Relaxed structures: ZnCdO2

Superlattices of ZnCdO2 and MgCdO2 were built with (100) interfaces. Each has n planes of Zn and then n of Mg, and n was varied. Indices refer to the conventional cell of the ordered crystal (Cm). Each stands free: its atoms and lattice relaxed, so the two kinds of layer share one in-plane lattice. The two pure crystals are given unstrained, in the same structure.

ZnCdO2 (Cm), relaxed in PBE (VASP):
{"group": "Cm", "cell": {"a": 12.593, "b": 3.452, "c": 6.066, "beta": 117.85}, "sites": [["Cd", "2a", 0.2567, 0.5, 0.423], ["Cd", "2a", 0.4923, 0.5, 0.3217], ["O", "2a", 0.1895, 0, 0.5439], ["O", "2a", 0.1899, 0.5, 0.0088], ["O", "2a", 0.4261, 0, 0.0645], ["O", "2a", 0.4564, 0.5, 0.6486], ["Zn", "2a", 0.0061, 0.5, 0.8434], ["Zn", "2a", 0.2436, 0, 0.9066]]}

MgZnCd2O4 (Cm), 1 + 1 superlattice, relaxed in PBE (VASP):
{"group": "Cm", "cell": {"a": 12.482, "b": 3.466, "c": 6.064, "beta": 117.88}, "sites": [["Cd", "2a", 0.0075, 0, 0.6813], ["Cd", "2a", 0.2432, 0, 0.5784], ["Mg", "2a", 0.2595, 0.5, 0.0951], ["O", "2a", 0.0407, 0, 0.3483], ["O", "2a", 0.0765, 0.5, 0.9367], ["O", "2a", 0.3088, 0, 0.9914], ["O", "2a", 0.309, 0.5, 0.455], ["Zn", "2a", 0.4941, 0, 0.1532]]}

MgZnCd2O4 (Pm), 2 + 2 superlattice, relaxed in PBE (VASP):
{"group": "Pm", "cell": {"a": 6.067, "b": 3.458, "c": 11.065, "beta": 91.12}, "sites": [["Cd", "1a", 0.3278, 0, 0.0068], ["Cd", "1a", 0.6668, 0, 0.2428], ["Cd", "1b", 0.1633, 0.5, 0.7445], ["Cd", "1b", 0.8294, 0.5, 0.509], ["Mg", "1a", 0.3355, 0, 0.4962], ["Mg", "1a", 0.6643, 0, 0.757], ["O", "1a", 0.3212, 0, 0.3119], ["O", "1a", 0.3553, 0, 0.8085], ["O", "1a", 0.6371, 0, 0.5748], ["O", "1a", 0.692, 0, 0.0414], ["O", "1b", 0.139, 0.5, 0.0736], ["O", "1b", 0.1931, 0.5, 0.5434], ["O", "1b", 0.8159, 0.5, 0.8085], ["O", "1b", 0.8555, 0.5, 0.31], ["Zn", "1b", 0.1655, 0.5, 0.2573], ["Zn", "1b", 0.8384, 0.5, 0.9931]]}
